Crystal record: Ir4Sb4TeS3 (R3)

This crystal was derived from IrBiTe (P213) by replacing 75% of the Te by S in an ordered pattern, then replacing Bi by Sb.

How was it computed?
The geometry is from HSE06 (VASP, 450 eV cutoff) under symmetry constraints. Values from r2SCAN (VASP) and the machine-learned potential MACE-MPA-0+D3(BJ) follow a separate relaxation.

Computing times, on virtual CPUs of a shared AMD EPYC server
Method | k-points | One run
HSE06 (VASP) | 2×2×2 | 7.6 min on 2 CPUs
r2SCAN (VASP) | 4×4×4 | 2.7 min on 1 CPU
LAK (VASP) | 4×4×4 | 3.7 min on 1 CPU
MS-B86bl (VASP) | 4×4×4 | 2.9 min on 1 CPU
revPBE0 (VASP) | 2×2×2 | 9.1 min on 1 CPU
MACE-MPA-0+D3(BJ) | n/a | under 1 s on 1 CPU
One run is the wall time to compute the 12-atom cell from scratch, at fixed geometry with those k-points, plus any analysis of its bands, orbitals and charges, which differs between methods. Semilocal runs correct the energies, forces and stresses of HSE06 (VASP) for a coarse k-mesh, and a single run's time leaves them out.

Spin-orbit coupling is left out of the properties listed below, though the crystal holds Ir, Sb and Te. The formation energy's elemental references include the S8 molecule. Optical values are for the mean permittivity over polarisations, from direct transitions, broadened by 0.1 eV or more, and lack excitons, local fields and phonons. They have a k-mesh of their own (6×6×6), which can leave them a few per cent off. For HSE06 they come from its own bands, often on a coarser mesh. The onset of absorption is not the band gap. In tests on known crystals, it was typically 23% too low in PBEsol and 8% too low in r2SCAN, but 9% too high with the hybrid HSE06. The HSE06 k-mesh is coarse, which can put its gap about 0.1 eV off.

What does the calculation predict?
Property | HSE06 | r2SCAN | MACE-MPA-0+D3(BJ)
Band gap (eV) | 1.81 | 1.26 | n/a
Formation energy (eV/atom) | −0.622 | −0.525 | −0.528
Volume per atom (Å³) | 19.29 | 19.70 | 19.36
Onset of strong absorption (10 per μm), in eV | 2.44 | 1.94 | n/a

In HSE06 the gap is indirect. revPBE0 typically makes a semiconductor's gap 0.6 eV too wide. The hybrid revPBE0 in the program VASP disagrees on the band gap, giving 2.55 eV.

What is known of its stability?
At 0 K, PBEsol in the program VASP finds no imaginary vibration at the zone centre.

Where are the atoms?
The crystal is trigonal (R3). Its primitive cell in POSCAR format:
Ir4Sb4TeS3
1.0
6.1402 0.0455 -0.0455
0.0455 6.1402 0.0455
-0.0455 0.0455 6.1402
S Te Ir Sb
3 1 4 4
Direct
0.6158 0.6162 0.6173
0.8838 0.3827 0.1158
0.1173 0.8842 0.3838
0.3778 0.1222 0.8778
0.0018 0.0083 0.0141
0.4917 0.9859 0.5018
0.5141 0.4982 0.9917
0.9893 0.5107 0.4893
0.3802 0.3826 0.3765
0.1174 0.6235 0.8802
0.8765 0.1198 0.6174
0.6343 0.8657 0.1343